Relaxed structures: Sr2Bi

In Sr2Bi, a fraction x of the Sr atoms was replaced by La. Every composition used one cell of 6 atoms with 4 of these sites, and the atoms and the lattice relaxed.

Sr2Bi (I4/mmm), relaxed in r2SCAN (VASP):
{"group": "I4/mmm", "cell": {"a": 5.124, "c": 18.063}, "sites": [["Bi", "4e", 0, 0, 0.1353], ["Sr", "4c", 0, 0.5, 0], ["Sr", "4e", 0, 0, 0.3229]]}

Sr3LaBi2 (Immm), relaxed in PBEsol (VASP):
{"group": "Immm", "cell": {"a": 4.889, "b": 5.034, "c": 17.882}, "sites": [["Bi", "4i", 0, 0, 0.134], ["La", "2b", 0, 0.5, 0.5], ["Sr", "2d", 0, 0.5, 0], ["Sr", "4i", 0, 0, 0.3233]]}

SrLaBi (Imm2), relaxed in r2SCAN (VASP):
{"group": "Imm2", "cell": {"a": 4.883, "b": 4.98, "c": 18.104}, "sites": [["Bi", "2b", 0, 0.5, 0.137], ["Bi", "2b", 0, 0.5, 0.8632], ["La", "2a", 0, 0, 0.5017], ["La", "2b", 0, 0.5, 0.6759], ["Sr", "2a", 0, 0, 0.9998], ["Sr", "2b", 0, 0.5, 0.3224]]}

SrLa3Bi2 (Immm), relaxed in PBEsol (VASP):
{"group": "Immm", "cell": {"a": 4.692, "b": 4.768, "c": 18.077}, "sites": [["Bi", "4i", 0, 0, 0.1383], ["La", "2b", 0, 0.5, 0.5], ["La", "4i", 0, 0, 0.3212], ["Sr", "2d", 0, 0.5, 0]]}

La2Bi (I4/mmm), relaxed in r2SCAN (VASP):
{"group": "I4/mmm", "cell": {"a": 4.706, "c": 18.611}, "sites": [["Bi", "4e", 0, 0, 0.1387], ["La", "4c", 0, 0.5, 0], ["La", "4e", 0, 0, 0.3211]]}
